Relaxed structures: HfSe2

A uniaxial stress strained HfSe2 along [0001]. Positive strain is tensile. The atoms and the rest of the lattice relaxed, so that the only stress is the imposed one.

HfSe2 (P-3m1), -2% uniaxial strain along [0001], relaxed in r2SCAN+D3(BJ) (VASP):
{"group": "P-3m1", "cell": {"a": 3.75, "c": 6.074}, "sites": [["Hf", "1a", 0, 0, 0], ["Se", "2d", "1/3", "2/3", 0.2546]]}

HfSe2 (P-3m1), -2% uniaxial strain along [0001], relaxed in rev-vdW-DF2 (Quantum ESPRESSO):
{"group": "P-3m1", "cell": {"a": 3.745, "c": 6.04}, "sites": [["Hf", "1a", 0, 0, 0], ["Se", "2d", "1/3", "2/3", 0.2589]]}

HfSe2 (P-3m1), +1% uniaxial strain along [0001], relaxed in r2SCAN+rVV10 (VASP):
{"group": "P-3m1", "cell": {"a": 3.749, "c": 6.275}, "sites": [["Hf", "1a", 0, 0, 0], ["Se", "2d", "1/3", "2/3", 0.2483]]}

HfSe2 (P-3m1), +2% uniaxial strain along [0001], relaxed in r2SCAN+D3(BJ) (VASP):
{"group": "P-3m1", "cell": {"a": 3.742, "c": 6.322}, "sites": [["Hf", "1a", 0, 0, 0], ["Se", "2d", "1/3", "2/3", 0.2464]]}

HfSe2 (P-3m1), +2% uniaxial strain along [0001], relaxed in rev-vdW-DF2 (Quantum ESPRESSO):
{"group": "P-3m1", "cell": {"a": 3.736, "c": 6.286}, "sites": [["Hf", "1a", 0, 0, 0], ["Se", "2d", "1/3", "2/3", 0.2507]]}

HfSe2 (P-3m1), +2% uniaxial strain along [0001], other dimensions held, relaxed in r2SCAN+D3(BJ) (VASP):
{"group": "P-3m1", "cell": {"a": 3.745, "c": 6.322}, "sites": [["Hf", "1a", 0, 0, 0], ["Se", "2d", "1/3", "2/3", 0.2462]]}

HfSe2 (P-3m1), +2% uniaxial strain along [0001], other dimensions held, relaxed in rev-vdW-DF2 (Quantum ESPRESSO):
{"group": "P-3m1", "cell": {"a": 3.74, "c": 6.286}, "sites": [["Hf", "1a", 0, 0, 0], ["Se", "2d", "1/3", "2/3", 0.2504]]}
